Ba4Po3S (Pm-3m)

This crystal was built from SrPo (Fm-3m) by replacing 25% of the Po by S in an ordered pattern, then replacing Sr by Ba.

Structure relaxed by r2SCAN in our DFT code. Also run on that structure: the hybrid HSE06 (our DFT code). Relaxed separately: PBEsol (our DFT code) and PBEsol+SOC (VASP).

Computing times, on virtual CPUs of a shared AMD EPYC server
Method | k-points | One run
r2SCAN (our DFT code) | 4×4×4 | 40 s on 1 CPU
PBEsol (our DFT code) | 4×4×4 | 26 s on 1 CPU
PBEsol+SOC (VASP) | 4×4×4 | not given
r2SCAN+D3(BJ)-ATM (our DFT code) | 4×4×4 | 35 s on 1 CPU
MGGAC (VASP) | 4×4×4 | not given
HSE06 (our DFT code) | 2×2×2 | 58 s on 2 CPUs
DD-r2SCANH (VASP) | 2×2×2 | not given
One run is the wall time to compute the 8-atom cell from scratch, at fixed geometry with those k-points, plus any analysis of its bands, orbitals and charges, which differs between methods. One run of DD-r2SCANH (VASP) leaves out the run for its permittivity.

The formation energy's elemental references include the S8 molecule. Spin-orbit coupling splits the 6p bands of Po by 2 eV or more, so the gaps, masses and densities of states of a method without it are rough.

data_Ba4Po3S
_symmetry_space_group_name_H-M 'Pm-3m'
_symmetry_Int_Tables_number 221
_cell_length_a 7.042
_cell_length_b 7.042
_cell_length_c 7.042
_cell_angle_alpha 90
_cell_angle_beta 90
_cell_angle_gamma 90
loop_
_atom_site_label
_atom_site_fract_x
_atom_site_fract_y
_atom_site_fract_z
Ba1 0 0 0
Ba2 0 0.5 0.5
S1 0.5 0.5 0.5
Po1 0 0 0.5

Property | r2SCAN | HSE06 | PBEsol | PBEsol+SOC
Band gap (eV) | 1.94 | 2.24 | 1.40 | 0.74
Formation energy (eV/atom) | −1.936 | n/a | −1.620 | −1.534
Volume per atom (Å³) | 43.64 | n/a | 41.53 | 41.59
Bulk modulus (GPa) | n/a | n/a | 31 | n/a
Harmonic-mean electron mass (m_e) | 0.378 | n/a | 0.346 | 0.312
Harmonic-mean hole mass (m_e) | 0.37 | n/a | 0.30 | 0.20
Mean electronic permittivity | 5.62 | n/a | 6.65 | n/a

In r2SCAN the gap is direct; the valence edge is mainly Po p; the conduction edge is mainly Ba d. The hybrid DD-r2SCANH in the program VASP disagrees on the band gap, giving 2.81 eV.

At 0 K, r2SCAN finds it unstable, with imaginary vibration at the zone centre (down to 43i cm⁻¹).